Relaxed structures: NiCuAl2

The amount of Ga in NiCuAl2 was varied, by putting it in place of one Al atom in cells of 32, 16 and 8 atoms. In each cell the atoms and the lattice relaxed.

Ga substituting for Al in NiCuAl2 (P4/mmm), 6.25% Ga, relaxed in PBE (VASP):
{"group": "I4mm", "cell": {"a": 8.27, "c": 11.884}, "sites": [["Al", "2a", 0, 0, 0.37], ["Al", "2a", 0, 0, 0.6304], ["Al", "2a", 0, 0, 0.8681], ["Al", "4b", 0, 0.5, 0.1311], ["Al", "4b", 0, 0.5, 0.3688], ["Al", "8c", 0.2493, 0.2493, 0.631], ["Al", "8c", 0.2499, 0.2499, 0.8692], ["Cu", "8d", 0, 0.2507, 0.4999], ["Cu", "8d", 0, 0.2511, 0.9994], ["Ga", "2a", 0, 0, 0.1302], ["Ni", "8d", 0, 0.25, 0.7501], ["Ni", "8d", 0, 0.251, 0.2509]]}

Ga substituting for Al in NiCuAl2 (P4/mmm), 12.5% Ga, relaxed in PBE (VASP):
{"group": "I4mm", "cell": {"a": 5.838, "c": 11.941}, "sites": [["Al", "2a", 0, 0, 0.1183], ["Al", "2a", 0, 0, 0.6187], ["Al", "2a", 0, 0, 0.8815], ["Al", "4b", 0, 0.5, 0.119], ["Al", "4b", 0, 0.5, 0.3814], ["Cu", "8c", 0.2482, 0.2482, 0.7493], ["Ga", "2a", 0, 0, 0.38], ["Ni", "8c", 0.2491, 0.2491, 0.001]]}

Ga substituting for Al in NiCuAl2 (P4/mmm), 25% Ga, relaxed in PBE (VASP):
8
Lattice="-2.9297 2.9297 0 -2.9297 -2.9297 0 2.9297 0 5.9502" pbc="T T T"
Ga -1.465 -1.465 1.552
Al -1.465 1.465 1.561
Ni -2.93 0 2.997
Ni 0 0 2.997
Al -1.465 -1.465 4.398
Al -1.465 1.465 4.379
Cu -2.93 0 5.934
Cu 0 0 5.934
